Orthorhombic NiCuZn2 from first principles

The starting structure is that of NiZn (P4/mmm), with half of the Ni replaced by Cu in one ordered arrangement.

How was it computed?
The geometry is from PBEsol (420 eV cutoff) under symmetry constraints.

Computing times, on virtual CPUs of a shared Intel Xeon (Granite Rapids) server
Method | k-points | One run
PBEsol | 14×11×7 | 38 s on 1 CPU
r2SCAN | 14×11×7 | 2.6 min on 1 CPU
One run is the wall time to compute the 4-atom cell from scratch, at fixed geometry with those k-points, plus any analysis of its bands, orbitals and charges, which differs between methods.

The density of states is a broadened average over interpolated bands, and can be 20% or more from the value at the Fermi level itself. The properties listed below are for a state with no moment on Ni. The Fermi velocity is from interpolated bands, which at times puts it 10 to 20% too low.

What does the calculation predict?
Property | PBEsol
Formation energy (eV/atom) | −0.179
Volume per atom (Å³) | 11.88
Bulk modulus (GPa) | 153
Density of states at E_F (states/eV per atom) | 0.40
Shear modulus (GPa) | 52
Debye temperature from elasticity (K) | 357
Highest phonon at Γ (cm⁻¹) | 248
Mean Fermi velocity (10⁵ m/s) | 6.7

It has no band gap in PBEsol. The machine-learned potential SevenNet-0 has no result, as it relaxes the parent to another structure.

What has been measured?
A sample of this composition has been made, with a cell that fits Pm-3m (Shimizu et al., 1976).

What is known of its stability?
At 0 K, PBEsol finds no imaginary vibration at the zone centre.

Where are the atoms?
data_NiCuZn2
_symmetry_space_group_name_H-M 'Pmmm'
_symmetry_Int_Tables_number 47
_cell_length_a 2.638
_cell_length_b 3.404
_cell_length_c 5.292
_cell_angle_alpha 90
_cell_angle_beta 90
_cell_angle_gamma 90
loop_
_atom_site_label
_atom_site_fract_x
_atom_site_fract_y
_atom_site_fract_z
Ni1 0 0 0.5
Cu1 0 0 0
Zn1 0.5 0.5 0.2567